Nb6CN5 (C2/m)

This crystal was modelled from Ti6CN5 (C2/m; itself made from TiN by substitution) by replacing Ti by Nb.

The geometry is from PBEsol (VASP, 520 eV cutoff) under symmetry constraints. Values from the machine-learned potential PET-OMAD-S follow a separate relaxation.

Computing times, on virtual CPUs of a shared server
Method | k-points | One run
PBEsol (VASP) | 7×7×6 | 3.5 min on 4 CPUs
PET-OMAD-S | n/a | under 1 s on 1 CPU
One run is the wall time to compute the 12-atom cell from scratch, at fixed geometry with those k-points, plus any analysis of its bands, orbitals and charges, which differs between methods.

The formation energy's elemental references include diamond-cubic C. The density of states is a broadened average over interpolated bands, and can be 20% or more from the value at the Fermi level itself.

The crystal is monoclinic (C2/m). Its primitive cell in POSCAR format:
Nb6CN5
1.0
2.6956 -4.6683 0.0056
2.6956 4.6683 0.0056
-1.7865 0 5.052
C N Nb
1 5 6
Direct
0 0 0.5
0.5 0.5 0
0.1773 0.8227 0
0.6585 0.3415 0.5
0.8227 0.1773 0
0.3415 0.6585 0.5
0.7724 0.7724 0.7689
0.2276 0.2276 0.2311
0.4066 0.0787 0.7355
0.9213 0.5934 0.2645
0.0787 0.4066 0.7355
0.5934 0.9213 0.2645

Property | Method and value
Formation energy (eV/atom) | PBEsol gives −1.141, PET-OMAD-S gives −1.131
Volume per atom (Å³) | PBEsol gives 10.60, PET-OMAD-S gives 10.65
Bulk modulus (GPa) | PET-OMAD-S gives 292
Density of states within 0.4 eV of E_F (states/eV per atom) | PBEsol gives 0.38

It has no band gap in PBEsol, and the states at the Fermi level are mainly Nb d.

At 0 K, PET-OMAD-S finds no imaginary vibration at the zone centre.